Trigonal Cd2HgS2Te from first principles

The starting structure is that of CdS (F-43m), with 1/3 of the Cd replaced by Hg and 1/3 of the S replaced by Te in one ordered arrangement.

How was it computed?
Structure relaxed by r2SCAN in the program VASP. Relaxed separately: PBEsol (GPAW) and the machine-learned potential PET-OMAD-S.

Computing times, on virtual CPUs of a shared server
Method | k-points | One run
r2SCAN (VASP) | 6×6×2 | not given
r2SCAN (GPAW) | 6×6×2 | 3.4 min on 2 CPUs
PBEsol (GPAW) | 6×6×2 | 76 s on 2 CPUs
PET-OMAD-S | n/a | under 1 s on 1 CPU
One run is the wall time to compute the 6-atom cell from scratch, at fixed geometry with those k-points, plus any analysis of its bands, orbitals and charges, which differs between methods.

The formation energy's elemental references include the S8 molecule.

Where are the atoms?
data_Cd2HgS2Te
_symmetry_space_group_name_H-M 'P3m1'
_symmetry_Int_Tables_number 156
_cell_length_a 4.321
_cell_length_b 4.321
_cell_length_c 10.632
_cell_angle_alpha 90
_cell_angle_beta 90
_cell_angle_gamma 120
loop_
_atom_site_label
_atom_site_fract_x
_atom_site_fract_y
_atom_site_fract_z
S1 0 0 0.2403
S2 0.3333 0.6667 0.9319
Cd1 0 0 0.9992
Cd2 0.6667 0.3333 0.3094
Te1 0.6667 0.3333 0.5772
Hg1 0.3333 0.6667 0.692

What does the calculation predict?
Property | Method and value
Formation energy (eV/atom) | r2SCAN gives −0.525, PBEsol gives −0.417, PET-OMAD-S gives −0.405
Volume per atom (Å³) | r2SCAN gives 28.65, PBEsol gives 27.74, PET-OMAD-S gives 27.80
Bulk modulus (GPa) | PBEsol gives 53, PET-OMAD-S gives 51
Shear modulus (GPa) | PBEsol gives 15, PET-OMAD-S gives 14
Debye temperature from elasticity (K) | PBEsol gives 171, PET-OMAD-S gives 165

It has no band gap in r2SCAN. The force field Stillinger-Weber disagrees on the Debye temperature from elasticity, giving 225 K.

What is known of its stability?
At 0 K, PBEsol finds no imaginary vibration at the zone centre, though PET-OMAD-S finds a vibration that is very soft or unstable.